Relaxed structures: CaZnTeO5

In CaZnTeO5, a fraction x of the Ca atoms was replaced by Sr. Every composition used one cell of 16 atoms with 2 of these sites, and the atoms and the lattice relaxed.

SrCaZn2Te2O10 (C2), relaxed in PBEsol:
{"group": "C2", "cell": {"a": 6.746, "b": 9.292, "c": 7.448, "beta": 114.51}, "sites": [["Ca", "2a", 0, 0.6691, 0], ["O", "2a", 0, 0.9271, 0], ["O", "2b", 0, 0.066, 0.5], ["O", "4c", 0.0856, 0.8037, 0.3277], ["O", "4c", 0.1071, 0.1927, 0.8441], ["O", "4c", 0.1926, 0.4549, 0.1667], ["O", "4c", 0.2081, 0.5523, 0.6707], ["Sr", "2b", 0, 0.333, 0.5], ["Te", "4c", 0.0065, 0.9995, 0.7536], ["Zn", "2a", 0, 0.3072, 0], ["Zn", "2b", 0, 0.6915, 0.5]]}

SrCaZn2Te2O10 (C2), relaxed in r2SCAN:
{"group": "C2", "cell": {"a": 6.719, "b": 9.305, "c": 7.414, "beta": 113.88}, "sites": [["Ca", "2a", 0, 0.6686, 0], ["O", "2a", 0, 0.929, 0], ["O", "2b", 0, 0.0644, 0.5], ["O", "4c", 0.0849, 0.8058, 0.3281], ["O", "4c", 0.107, 0.1905, 0.8447], ["O", "4c", 0.1945, 0.4535, 0.1695], ["O", "4c", 0.2105, 0.5536, 0.6728], ["Sr", "2b", 0, 0.3336, 0.5], ["Te", "4c", 0.0067, 0.9995, 0.7535], ["Zn", "2a", 0, 0.3083, 0], ["Zn", "2b", 0, 0.6902, 0.5]]}

SrZnTeO5 (C2/c), relaxed in PBEsol:
{"group": "C2/c", "cell": {"a": 6.801, "b": 9.384, "c": 7.453, "beta": 113.88}, "sites": [["O", "4e", 0, 0.0672, 0.75], ["O", "8f", 0.0945, 0.1923, 0.0856], ["O", "8f", 0.2039, 0.4477, 0.4197], ["Sr", "4e", 0, 0.3333, 0.75], ["Te", "4a", 0, 0, 0], ["Zn", "4e", 0, 0.3077, 0.25]]}

SrZnTeO5 (C2/c), relaxed in r2SCAN:
{"group": "C2/c", "cell": {"a": 6.776, "b": 9.397, "c": 7.419, "beta": 113.22}, "sites": [["O", "4e", 0, 0.0655, 0.75], ["O", "8f", 0.094, 0.1902, 0.086], ["O", "8f", 0.206, 0.4464, 0.4219], ["Sr", "4e", 0, 0.334, 0.75], ["Te", "4a", 0, 0, 0], ["Zn", "4e", 0, 0.3088, 0.25]]}
